Tetragonal Y6Cu2ZnAg3 from first principles

This crystal was modelled from Y3CuZn2 (P4/mmm) by replacing 75% of the Zn by Ag in an ordered pattern.

Method
r2SCAN: meta-GGA DFT, gave the structure
PBEsol: plane-wave DFT, relaxed for itself
PET-OMAD-S: machine-learned potential, relaxed for itself

Computing times, on virtual CPUs of a shared AMD EPYC server
Method | k-points | One run
r2SCAN | 6×6×6 | 2.5 min on 1 CPU
PBEsol | 6×6×6 | 97 s on 1 CPU
r2SCAN+D3(BJ) | 6×6×6 | 1.9 min on 1 CPU
PET-OMAD-S | n/a | under 1 s on 1 CPU
One run is the wall time to compute the 12-atom cell from scratch, at fixed geometry with those k-points, plus any analysis of its bands, orbitals and charges, which differs between methods.

r2SCAN: This metal's shear constants change too much with the k-mesh or smearing to give. The density of states is a broadened average over interpolated bands, and can be 20% or more from the value at the Fermi level itself.

Properties
Property | r2SCAN | PBEsol | PET-OMAD-S
Formation energy (eV/atom) | −0.312 | −0.302 | −0.304
Volume per atom (Å³) | 22.61 | 21.84 | 21.81
Bulk modulus (GPa) | 71 | 75 | 69
Density of states within 0.4 eV of E_F (states/eV per atom) | 0.69 | 0.83 | n/a
Shear modulus (GPa) | n/a | 33 | 30
Debye temperature from elasticity (K) | n/a | 266 | 252

It has no band gap in r2SCAN.

Stability
At 0 K, PBEsol finds no imaginary vibration at the zone centre.

Structure
{"space_group": "I4mm (No. 107)", "abc_angstrom": [5.023, 5.023, 21.505], "angles": [90, 90, 90], "sites": [["Cu", "2a", 0, 0, 0.2497], ["Cu", "2a", 0, 0, 0.7521], ["Ag", "2a", 0, 0, 0.0844], ["Ag", "2a", 0, 0, 0.5851], ["Ag", "2a", 0, 0, 0.4146], ["Zn", "2a", 0, 0, 0.9141], ["Y", "4b", 0, 0.5, 0.4985], ["Y", "4b", 0, 0.5, 0.1724], ["Y", "4b", 0, 0.5, 0.3291]]}